Computed properties of MgSn3S4 (R-3m)

This crystal was modelled from BePb3S4 (R-3m; itself made from Pb3CdSe4 by substitution) by replacing Be by Mg, then replacing Pb by Sn.

We optimised the atoms and lattice with plane-wave r2SCAN in VASP, keeping the symmetry. For comparison we relaxed it with PBEsol (VASP) and the machine-learned potential SevenNet-l3i5.

Computing times, on virtual CPUs of a shared Intel Xeon server
Method | k-points | One run
r2SCAN (VASP) | 11×11×11 | 3.9 min on 4 CPUs
PBEsol (VASP) | 11×11×11 | 2.5 min on 2 CPUs
LAK (VASP) | 11×11×11 | 7.1 min on 6 CPUs
HSE06 (VASP) | 6×6×6 | 39 min on 16 CPUs
SevenNet-l3i5 | n/a | under 1 s on 1 CPU
One run is the wall time to compute the 8-atom cell from scratch, at fixed geometry with those k-points, plus any analysis of its bands, orbitals and charges, which differs between methods.

A machine-learned potential finds that this structure, once disturbed, distorts and gains at least 7 meV per atom. The formation energy's elemental references include the S8 molecule. The density of states is a broadened average over interpolated bands, and can be 20% or more from the value at the Fermi level itself.

data_MgSn3S4
_symmetry_space_group_name_H-M 'R-3m'
_symmetry_Int_Tables_number 166
_cell_length_a 3.999
_cell_length_b 3.999
_cell_length_c 39.775
_cell_angle_alpha 90
_cell_angle_beta 90
_cell_angle_gamma 120
loop_
_atom_site_label
_atom_site_fract_x
_atom_site_fract_y
_atom_site_fract_z
Mg1 0 0 0
S1 0 0 0.1232
S2 0 0 0.3682
Sn1 0 0 0.2535
Sn2 0 0 0.5

Property | Method and value
Formation energy (eV/atom) | r2SCAN gives −0.663, PBEsol gives −0.666, SevenNet-l3i5 gives −0.620
Volume per atom (Å³) | r2SCAN gives 22.95, PBEsol gives 22.32, SevenNet-l3i5 gives 23.14
Bulk modulus (GPa) | r2SCAN gives 63, PBEsol gives 64, SevenNet-l3i5 gives 56
Density of states at E_F (states/eV per atom) | r2SCAN gives 0.03, PBEsol gives 0.04
Shear modulus (GPa) | r2SCAN gives 32, PBEsol gives 31, SevenNet-l3i5 gives 22

It has no band gap in r2SCAN. VdW-DF2 in the program VASP disagrees on the volume per atom, giving 25.44 Å³.

At 0 K, SevenNet-l3i5 finds a vibration that is very soft or unstable.